Relaxed structures: Ba2Au3Ga4Ge

One point defect at a time was put into Ba2Au3Ga4Ge: Au vacancy (4-fold site); Ge-on-Au antisite (4-fold site). The perfect cell has 30 atoms. Its lattice was held, and the atoms relaxed.

Ba2Au3Ga4Ge (P-4m2), relaxed in r2SCAN:
{"group": "P-4m2", "cell": {"a": 4.649, "c": 10.539}, "sites": [["Au", "1a", 0, 0, 0], ["Au", "2g", 0, 0.5, 0.6219], ["Ba", "2g", 0, 0.5, 0.2487], ["Ga", "1c", 0.5, 0.5, 0.5], ["Ga", "1d", 0, 0, 0.5], ["Ga", "2g", 0, 0.5, 0.8713], ["Ge", "1b", 0.5, 0.5, 0]]}

Ba2Au3Ga4Ge (P-4m2), relaxed in PBEsol:
{"group": "P-4m2", "cell": {"a": 4.603, "c": 10.432}, "sites": [["Au", "1a", 0, 0, 0], ["Au", "2g", 0, 0.5, 0.6226], ["Ba", "2g", 0, 0.5, 0.2487], ["Ga", "1c", 0.5, 0.5, 0.5], ["Ga", "1d", 0, 0, 0.5], ["Ga", "2g", 0, 0.5, 0.8704], ["Ge", "1b", 0.5, 0.5, 0]]}

A neutral Au vacancy (4-fold site) in Ba2Au3Ga4Ge (P-4m2), 30-atom cell, relaxed in r2SCAN:
{"group": "C222", "cell": {"a": 6.575, "b": 19.726, "c": 10.539}, "sites": [["Au", "4g", 0, 0.3206, 0], ["Au", "4k", 0.25, 0.25, 0.6103], ["Au", "8l", 0.2477, 0.4191, 0.3719], ["Ba", "4k", 0.25, 0.25, 0.2601], ["Ba", "8l", 0.2384, 0.0809, 0.7599], ["Ga", "2c", 0, 0.5, 0.5], ["Ga", "2d", 0, 0, 0.5], ["Ga", "4h", 0, 0.1607, 0.5], ["Ga", "4h", 0, 0.3394, 0.5], ["Ga", "4k", 0.25, 0.25, 0.8597], ["Ga", "8l", 0.2174, 0.4075, 0.1261], ["Ge", "2b", 0, 0.5, 0], ["Ge", "4g", 0, 0.167, 0]]}

A neutral Au vacancy (4-fold site) in Ba2Au3Ga4Ge (P-4m2), 30-atom cell, relaxed in PBEsol:
{"group": "C222", "cell": {"a": 6.51, "b": 19.531, "c": 10.432}, "sites": [["Au", "4g", 0, 0.3208, 0], ["Au", "4k", 0.25, 0.25, 0.6099], ["Au", "8l", 0.2482, 0.4193, 0.3709], ["Ba", "4k", 0.25, 0.25, 0.2604], ["Ba", "8l", 0.2394, 0.0809, 0.7601], ["Ga", "2c", 0, 0.5, 0.5], ["Ga", "2d", 0, 0, 0.5], ["Ga", "4h", 0, 0.1606, 0.5], ["Ga", "4h", 0, 0.3395, 0.5], ["Ga", "4k", 0.25, 0.25, 0.8572], ["Ga", "8l", 0.2211, 0.408, 0.1261], ["Ge", "2b", 0, 0.5, 0], ["Ge", "4g", 0, 0.1685, 0]]}

A neutral Ge-on-Au antisite (4-fold site) in Ba2Au3Ga4Ge (P-4m2), 30-atom cell, relaxed in r2SCAN:
{"group": "C222", "cell": {"a": 6.575, "b": 19.726, "c": 10.539}, "sites": [["Au", "4g", 0, 0.3301, 0], ["Au", "4k", 0.25, 0.25, 0.6187], ["Au", "8l", 0.2498, 0.0826, 0.3766], ["Ba", "4k", 0.25, 0.25, 0.2516], ["Ba", "8l", 0.249, 0.0824, 0.7534], ["Ga", "2c", 0, 0.5, 0.5], ["Ga", "2d", 0, 0, 0.5], ["Ga", "4h", 0, 0.1651, 0.5], ["Ga", "4h", 0, 0.3348, 0.5], ["Ga", "4k", 0.25, 0.25, 0.8669], ["Ga", "8l", 0.2488, 0.415, 0.1282], ["Ge", "2a", 0, 0, 0], ["Ge", "2b", 0, 0.5, 0], ["Ge", "4g", 0, 0.1698, 0]]}

A neutral Ge-on-Au antisite (4-fold site) in Ba2Au3Ga4Ge (P-4m2), 30-atom cell, relaxed in PBEsol:
{"group": "C222", "cell": {"a": 6.51, "b": 19.531, "c": 10.432}, "sites": [["Au", "4g", 0, 0.3304, 0], ["Au", "4k", 0.25, 0.25, 0.6191], ["Au", "8l", 0.2498, 0.0826, 0.3762], ["Ba", "4k", 0.25, 0.25, 0.2516], ["Ba", "8l", 0.2488, 0.0824, 0.7532], ["Ga", "2c", 0, 0.5, 0.5], ["Ga", "2d", 0, 0, 0.5], ["Ga", "4h", 0, 0.1652, 0.5], ["Ga", "4h", 0, 0.3348, 0.5], ["Ga", "4k", 0.25, 0.25, 0.8657], ["Ga", "8l", 0.2481, 0.4148, 0.1294], ["Ge", "2a", 0, 0, 0], ["Ge", "2b", 0, 0.5, 0], ["Ge", "4g", 0, 0.1697, 0]]}
